BaSrCaFeS6 (P42/mmc)

BaSrCaFeS6 was derived from Ba2CaFeO6 (Fm-3m) by replacing 50% of the Ba by Sr in an ordered pattern, then rearranging the Sr and Ba atoms into a pattern of space group P42/mmc, then replacing O by S.

The geometry is from PBEsol (our DFT code, 420 eV cutoff) under symmetry constraints. Single-point runs followed with the hybrid HSE06 (our DFT code).

Computing times, on virtual CPUs of a shared AMD EPYC server
Method | k-points | One run
PBEsol (our DFT code) | 5×5×3 | 96 s on 1 CPU
r2SCAN (VASP) | 5×5×3 | not given
HSE06 (our DFT code) | 5×5×3 | 2.2 min on 12 CPUs
HISS (our DFT code) | 3×3×2 | 98 s on 4 CPUs
One run is the wall time to compute the 20-atom cell from scratch, at fixed geometry with those k-points, plus any analysis of its bands, orbitals and charges, which differs between methods.

A machine-learned potential finds that this structure, once disturbed, distorts and gains at least 120 meV per atom. The formation energy's elemental references include the S8 molecule. HSE06 tends to make a metal's bands too wide and its moments too large, so a GGA is often nearer to measurement. The density of states is a broadened average over interpolated bands, and can be 20% or more from the value at the Fermi level itself. Bulk BaSrCaFeS6 was computed with parallel spins. At its relaxed geometry under PBEsol, one antiparallel start ends about 40 meV per magnetic atom higher, and no other order was tried.

The crystal is tetragonal (P42/mmc). Its primitive cell in extended XYZ format, in Å:
20
Lattice="0 4.8281 -4.8281 0 4.8281 4.8281 9.6009 0 0" pbc="T T T"
S 2.594 0 0
S 7.394 4.828 0
S 7.007 0 0
S 2.206 4.828 0
S 4.8 7.427 -0.036
S 0 2.598 0.036
S 4.8 2.23 0.036
S 0 7.058 -0.036
S 4.8 4.792 2.598
S 0 4.864 -2.23
S 4.8 4.864 -2.598
S 0 4.792 2.23
Ca 0 0 0
Ca 4.8 4.828 0
Fe 4.8 0 0
Fe 0 4.828 0
Sr 2.4 2.414 2.414
Sr 7.201 2.414 2.414
Ba 7.201 2.414 -2.414
Ba 2.4 2.414 -2.414

Method | Formation energy (eV/atom) | Spin moment per atom (μB) | Volume per atom (Å³) | Density of states within 0.4 eV of E_F (states/eV per atom)
PBEsol | −1.178 | 0.31 | 22.38 | 0.75
HSE06 | n/a | 0.40 | n/a | 0.28

It has no band gap in PBEsol, and the states at the Fermi level are mainly S p and Fe d. It has none in HSE06 either. PBEsol+DMFT in the program w2dynamics has no result, as it moved more charge than its fixed density allows.